Relaxed structures: LaAlO3

Hydrostatic pressure was applied to LaAlO3. The atoms and the lattice relaxed at each pressure.

LaAlO3 (Imma), at 2 GPa, relaxed in PBEsol (VASP):
{"group": "Imma", "cell": {"a": 5.321, "b": 7.514, "c": 5.344}, "sites": [["Al", "4b", 0, 0, 0.5], ["La", "4e", 0, 0.25, 0.9988], ["O", "4e", 0, 0.25, 0.4576], ["O", "8g", 0.25, 0.0218, 0.75]]}

LaAlO3 (Imma), at 4 GPa, relaxed in PBEsol (VASP):
{"group": "Imma", "cell": {"a": 5.305, "b": 7.49, "c": 5.327}, "sites": [["Al", "4b", 0, 0, 0.5], ["La", "4e", 0, 0.25, 0.999], ["O", "4e", 0, 0.25, 0.4594], ["O", "8g", 0.25, 0.0208, 0.75]]}

LaAlO3 (Imma), at 8 GPa, relaxed in PBEsol (VASP):
{"group": "Imma", "cell": {"a": 5.273, "b": 7.447, "c": 5.293}, "sites": [["Al", "4b", 0, 0, 0.5], ["La", "4e", 0, 0.25, 0.9993], ["O", "4e", 0, 0.25, 0.4629], ["O", "8g", 0.25, 0.0189, 0.75]]}
